Relaxed structures: CeNiGa6

One point defect at a time was put into CeNiGa6: Ni-on-Ga antisite (next to 5 Ga); Ce vacancy; Ni-on-Ce antisite. The perfect cell has 32 atoms. Its lattice was held, and the atoms relaxed.

CeNiGa6 (P4/mmm), relaxed in PBEsol:
{"group": "P4/mmm", "cell": {"a": 4.202, "c": 7.768}, "sites": [["Ce", "1a", 0, 0, 0], ["Ga", "2h", 0.5, 0.5, 0.1505], ["Ga", "4i", 0, 0.5, 0.3345], ["Ni", "1b", 0, 0, 0.5]]}

A neutral Ni-on-Ga antisite (next to 5 Ga) in CeNiGa6 (P4/mmm), 32-atom cell, relaxed in PBEsol:
{"group": "I4mm", "cell": {"a": 8.403, "c": 15.536}, "sites": [["Ce", "8c", 0.2476, 0.2476, 0.2511], ["Ga", "2a", 0, 0, 0.1841], ["Ga", "2a", 0, 0, 0.6733], ["Ga", "2a", 0, 0, 0.8243], ["Ga", "4b", 0, 0.5, 0.1754], ["Ga", "4b", 0, 0.5, 0.3274], ["Ga", "8d", 0, 0.2357, 0.4132], ["Ga", "8d", 0, 0.246, 0.0838], ["Ga", "8d", 0, 0.2505, 0.9175], ["Ga", "8d", 0, 0.252, 0.5805], ["Ni", "2a", 0, 0, 0.3284], ["Ni", "8c", 0.2492, 0.2492, 0]]}

A neutral Ce vacancy in CeNiGa6 (P4/mmm), 32-atom cell, spin-polarized, relaxed in PBEsol:
{"group": "I4/mmm", "cell": {"a": 8.403, "c": 15.536}, "sites": [["Ce", "2b", 0, 0, 0.5], ["Ce", "4c", 0, 0.5, 0], ["Ga", "16m", 0.2411, 0.2411, 0.0753], ["Ga", "16n", 0, 0.2447, 0.1725], ["Ga", "16n", 0, 0.2534, 0.338], ["Ni", "4d", 0, 0.5, 0.25], ["Ni", "4e", 0, 0, 0.2603]]}
